Relaxed structures: Zn6S5Se

One point defect at a time was put into Zn6S5Se: S vacancy (site 2 of 3); Se interstitial; O interstitial. The perfect cell has 24 atoms. Its lattice was held, and the atoms relaxed.

A neutral S vacancy (site 2 of 3) in Zn6S5Se (C222), 24-atom cell, relaxed in HSE06:
23
Lattice="5.4718 0 5.4715 -5.4718 0 5.4715 2.7359 -8.2023 0" pbc="T T T"
Se 2.855 -8.07 0.171
Zn 1.149 -3.885 1.08
Zn 3.994 -6.358 1.885
S 0.017 -2.763 2.727
Zn 4 -4.501 3.689
Zn 1.517 -1.444 4.028
Zn -1.35 -4.136 4.101
Zn 1.065 -7.048 4.347
S 2.851 -2.868 5.322
S 5.474 -5.487 5.431
S -0.01 -5.422 5.521
S -2.687 -2.721 5.462
Se 0.065 -0.039 5.467
Zn 1.437 -4.034 6.778
Zn 4.097 -1.437 6.764
Zn 4.149 -6.75 6.889
Zn -1.364 -1.404 6.95
S 0.034 -8.16 8.215
S 2.741 -5.436 8.205
S 0.04 -2.776 8.219
S 2.733 -0.035 8.171
Zn 1.409 -6.854 9.584
Zn 1.353 -1.365 9.577

A neutral S vacancy (site 2 of 3) in Zn6S5Se (C222), 24-atom cell, relaxed in PBEsol:
23
Lattice="5.4003 0 5.4 -5.4003 0 5.4 2.7002 -8.1075 0" pbc="T T T"
Se 2.823 -7.964 0.18
Zn 1.163 -3.871 1.087
Zn 3.92 -6.268 1.869
S 0.021 -2.738 2.695
Zn 3.933 -4.44 3.643
Zn 1.499 -1.429 3.97
Zn -1.33 -4.09 4.051
Zn 1.067 -6.95 4.267
S 2.819 -2.847 5.241
S 5.394 -5.42 5.347
S -2.645 -2.689 5.392
Se 0.07 -0.04 5.393
S -0.02 -5.369 5.464
Zn 1.414 -3.985 6.69
Zn 4.051 -1.435 6.67
Zn 4.099 -6.671 6.8
Zn -1.353 -1.379 6.858
S 0.018 -8.049 8.098
S 2.702 -5.371 8.097
S 0.03 -2.745 8.119
S 2.7 -0.045 8.054
Zn 1.387 -6.775 9.455
Zn 1.339 -1.348 9.46

A neutral S vacancy (site 2 of 3) in Zn6S5Se (C222), 24-atom cell, relaxed in r2SCAN:
23
Lattice="5.4351 0 5.4346 -5.4351 0 5.4346 2.7176 -8.1506 0" pbc="T T T"
Se 2.836 -8.014 0.176
Zn 1.145 -3.867 1.075
Zn 3.957 -6.304 1.883
S 0.019 -2.749 2.711
Zn 3.964 -4.482 3.652
Zn 1.51 -1.435 3.998
Zn -1.339 -4.111 4.076
Zn 1.058 -7.001 4.313
S 2.835 -2.856 5.279
S 5.435 -5.45 5.389
S -2.665 -2.705 5.428
Se 0.067 -0.038 5.427
S -0.011 -5.391 5.49
Zn 1.428 -4.006 6.733
Zn 4.071 -1.436 6.715
Zn 4.123 -6.706 6.842
Zn -1.355 -1.391 6.904
S 2.723 -5.4 8.15
S 2.715 -0.04 8.112
S 0.03 -8.101 8.157
S 0.038 -2.759 8.168
Zn 1.4 -6.809 9.519
Zn 1.345 -1.356 9.518

A neutral Se interstitial in Zn6S5Se (C222), 24-atom cell, relaxed in HSE06:
25
Lattice="5.4718 0 5.4715 -5.4718 0 5.4715 2.7359 -8.2023 0" pbc="T T T"
Zn 1.451 -4.256 1.352
Se 0.282 -7.228 2.183
S 5.436 -8.197 2.722
S 2.927 -5.391 2.713
S 0.14 -2.952 2.73
S -2.361 -0.978 3.115
Zn 4.128 -3.944 3.989
Zn 1.348 -1.389 4.01
Zn 1.427 -6.423 4.145
Zn -1.393 -4.104 4.093
Se 2.633 -8.141 5.371
S 5.403 -5.297 5.358
S 2.672 -2.769 5.371
S -0.057 -5.375 5.53
S -2.775 -2.845 5.516
Se 5.423 -0.018 5.454
Zn 3.749 -6.483 6.666
Zn 4.229 -1.765 6.736
Zn -1.33 -6.836 6.846
Zn 1.269 -3.963 6.826
Zn -1.524 -1.337 6.772
S -0.099 -2.611 8.093
S 2.553 -5.306 8.229
Zn 1.229 -6.767 9.545
Zn 1.219 -1.578 9.649

A neutral Se interstitial in Zn6S5Se (C222), 24-atom cell, relaxed in PBEsol:
25
Lattice="5.4003 0 5.4 -5.4003 0 5.4 2.7002 -8.1075 0" pbc="T T T"
Zn 1.442 -4.23 1.339
Se 0.3 -7.137 2.107
S 5.364 -8.106 2.693
S 2.911 -5.332 2.686
S 0.15 -2.929 2.696
S -2.289 -0.97 3.111
Zn 4.084 -3.878 3.94
Zn -1.377 -4.048 4.04
Zn 1.323 -1.372 3.961
Zn 1.401 -6.341 4.08
Se 2.586 -8.045 5.297
S 5.323 -5.237 5.297
S 2.632 -2.735 5.301
S -2.75 -2.813 5.441
Se 5.346 -0.019 5.383
S -0.065 -5.316 5.455
Zn 3.678 -6.408 6.595
Zn 1.25 -3.924 6.73
Zn 4.177 -1.758 6.652
Zn -1.518 -1.322 6.677
Zn -1.309 -6.767 6.755
S -0.095 -2.571 7.97
S 2.507 -5.237 8.138
Zn 1.203 -6.687 9.426
Zn 1.204 -1.549 9.506

A neutral Se interstitial in Zn6S5Se (C222), 24-atom cell, relaxed in r2SCAN:
25
Lattice="5.4351 0 5.4346 -5.4351 0 5.4346 2.7176 -8.1506 0" pbc="T T T"
Zn 1.442 -4.249 1.346
Se 0.258 -7.178 2.177
S 5.401 -8.145 2.706
S 2.915 -5.364 2.699
S 0.146 -2.941 2.712
S -2.351 -0.99 3.089
Zn 4.096 -3.91 3.957
Zn 1.339 -1.381 3.981
Zn 1.42 -6.384 4.119
Zn -1.383 -4.076 4.068
Se 2.615 -8.095 5.336
S 5.362 -5.258 5.313
S 2.656 -2.745 5.334
Se 5.393 -0.011 5.413
S -0.052 -5.339 5.495
S -2.758 -2.837 5.491
Zn 3.713 -6.429 6.612
Zn 4.214 -1.756 6.687
Zn -1.518 -1.328 6.727
Zn -1.313 -6.792 6.799
Zn 1.26 -3.929 6.777
S -0.1 -2.588 8.037
S 2.532 -5.262 8.174
Zn 1.221 -6.719 9.477
Zn 1.212 -1.579 9.594

A neutral O interstitial in Zn6S5Se (C222), 24-atom cell, relaxed in HSE06:
25
Lattice="5.4718 0 5.4715 -5.4718 0 5.4715 2.7359 -8.2023 0" pbc="T T T"
Zn 1.367 -4.123 1.347
S 2.754 -5.387 2.723
S 0.093 -2.803 2.778
S -2.579 -0.2 2.882
Zn 1.221 -6.618 3.964
Zn -1.393 -4.045 4.105
Zn 4.088 -3.974 4.068
Zn 1.416 -1.331 4.101
Se 2.515 -8.162 5.257
S 5.442 -5.352 5.398
Se -2.747 -8.141 5.469
S -0.03 -5.366 5.474
S 2.757 -2.665 5.492
S -2.713 -2.769 5.552
Zn 3.807 -6.523 6.559
Zn 1.326 -3.972 6.815
Zn -1.33 -6.746 6.872
Zn 4.23 -1.478 6.91
Zn -1.392 -1.319 6.882
O 4.546 -8.139 7.224
S -0.013 -8.148 8.203
S 2.666 -5.329 8.19
S 0.007 -2.638 8.213
Zn 1.303 -6.738 9.511
Zn 1.425 -1.452 9.682

A neutral O interstitial in Zn6S5Se (C222), 24-atom cell, relaxed in PBEsol:
25
Lattice="5.4003 0 5.4 -5.4003 0 5.4 2.7002 -8.1075 0" pbc="T T T"
Zn 1.349 -4.088 1.33
S 2.734 -5.315 2.696
S 0.104 -2.777 2.75
S -2.555 -0.185 2.833
Zn 1.18 -6.512 3.885
Zn 4.044 -3.916 4.027
Zn -1.375 -3.997 4.052
Zn 1.407 -1.319 4.053
Se 2.447 -8.081 5.154
S 5.368 -5.301 5.334
Se -2.707 -8.036 5.403
S -0.026 -5.293 5.413
S 2.733 -2.622 5.434
S -2.677 -2.744 5.487
Zn 3.728 -6.458 6.448
Zn 1.319 -3.92 6.732
Zn -1.302 -6.663 6.791
Zn 4.191 -1.453 6.837
Zn -1.371 -1.313 6.799
O 4.44 -8.097 7.085
S -0.008 -8.058 8.098
S 2.639 -5.274 8.084
S 0.021 -2.599 8.115
Zn 1.286 -6.657 9.385
Zn 1.42 -1.426 9.568

A neutral O interstitial in Zn6S5Se (C222), 24-atom cell, relaxed in r2SCAN:
25
Lattice="5.4351 0 5.4346 -5.4351 0 5.4346 2.7176 -8.1506 0" pbc="T T T"
Zn 1.358 -4.103 1.339
S 2.744 -5.347 2.71
S 0.096 -2.788 2.761
S -2.565 -0.188 2.857
Zn 1.198 -6.559 3.921
Zn 4.067 -3.943 4.049
Zn -1.383 -4.018 4.079
Zn 1.408 -1.325 4.077
Se 2.478 -8.115 5.204
Se -2.725 -8.084 5.436
S -0.027 -5.325 5.444
S 5.404 -5.327 5.369
S -2.698 -2.755 5.516
S 2.744 -2.642 5.462
Zn 3.765 -6.49 6.501
Zn -1.315 -6.7 6.832
Zn 1.325 -3.945 6.774
Zn -1.382 -1.316 6.838
Zn 4.207 -1.462 6.871
O 4.493 -8.117 7.149
S -0.01 -8.1 8.15
S 2.656 -5.304 8.137
S 0.014 -2.617 8.162
Zn 1.295 -6.696 9.448
Zn 1.422 -1.435 9.619
